Relaxed structures: Zn4SSe2Te

A uniaxial stress strained Zn4SSe2Te along [100]. Positive strain is tensile. Indices refer to the conventional cell of the ordered crystal (Pmm2). On the tetragonal axes of the simpler crystal in which S and Se aren't told apart, [100] is of the type <100>. The atoms and the rest of the lattice relaxed, so that the only stress is the imposed one.

Zn4SSe2Te (Pmm2), -2% uniaxial strain along [100], relaxed in PBEsol (GPAW):
{"group": "Pmm2", "cell": {"a": 3.94, "b": 4.02, "c": 11.411}, "sites": [["S", "1c", 0.5, 0, 0.616], ["Se", "1b", 0, 0.5, 0.3824], ["Se", "1c", 0.5, 0, 0.1356], ["Te", "1b", 0, 0.5, 0.8696], ["Zn", "1a", 0, 0, 0.0101], ["Zn", "1a", 0, 0, 0.5039], ["Zn", "1d", 0.5, 0.5, 0.2575], ["Zn", "1d", 0.5, 0.5, 0.7251]]}

Zn4SSe2Te (Pmm2), -1% uniaxial strain along [100], relaxed in PBEsol (GPAW):
{"group": "Pmm2", "cell": {"a": 3.98, "b": 4.019, "c": 11.344}, "sites": [["S", "1c", 0.5, 0, 0.6154], ["Se", "1b", 0, 0.5, 0.382], ["Se", "1c", 0.5, 0, 0.1352], ["Te", "1b", 0, 0.5, 0.8691], ["Zn", "1a", 0, 0, 0.0106], ["Zn", "1a", 0, 0, 0.5043], ["Zn", "1d", 0.5, 0.5, 0.258], ["Zn", "1d", 0.5, 0.5, 0.7254]]}

Zn4SSe2Te (Pmm2), +1% uniaxial strain along [100], relaxed in PBEsol (GPAW):
{"group": "Pmm2", "cell": {"a": 4.02, "b": 4.061, "c": 11.207}, "sites": [["S", "1b", 0, 0.5, 0.3857], ["Se", "1b", 0, 0.5, 0.8654], ["Se", "1c", 0.5, 0, 0.6188], ["Te", "1c", 0.5, 0, 0.1319], ["Zn", "1a", 0, 0, 0.4949], ["Zn", "1a", 0, 0, 0.9883], ["Zn", "1d", 0.5, 0.5, 0.2741], ["Zn", "1d", 0.5, 0.5, 0.7409]]}

Zn4SSe2Te (Pmm2), +2% uniaxial strain along [100], relaxed in PBEsol (GPAW):
{"group": "Pmm2", "cell": {"a": 4.021, "b": 4.101, "c": 11.136}, "sites": [["S", "1b", 0, 0.5, 0.3863], ["Se", "1b", 0, 0.5, 0.8657], ["Se", "1c", 0.5, 0, 0.6192], ["Te", "1c", 0.5, 0, 0.1324], ["Zn", "1a", 0, 0, 0.4945], ["Zn", "1a", 0, 0, 0.9878], ["Zn", "1d", 0.5, 0.5, 0.2739], ["Zn", "1d", 0.5, 0.5, 0.7404]]}

Zn4SSe2Te (Pmm2), +2% uniaxial strain along [100], other dimensions held, relaxed in PBEsol (GPAW):
{"group": "Pmm2", "cell": {"a": 4.019, "b": 4.101, "c": 11.275}, "sites": [["S", "1b", 0, 0.5, 0.386], ["Se", "1b", 0, 0.5, 0.8658], ["Se", "1c", 0.5, 0, 0.6192], ["Te", "1c", 0.5, 0, 0.1323], ["Zn", "1a", 0, 0, 0.4946], ["Zn", "1a", 0, 0, 0.988], ["Zn", "1d", 0.5, 0.5, 0.2735], ["Zn", "1d", 0.5, 0.5, 0.7406]]}
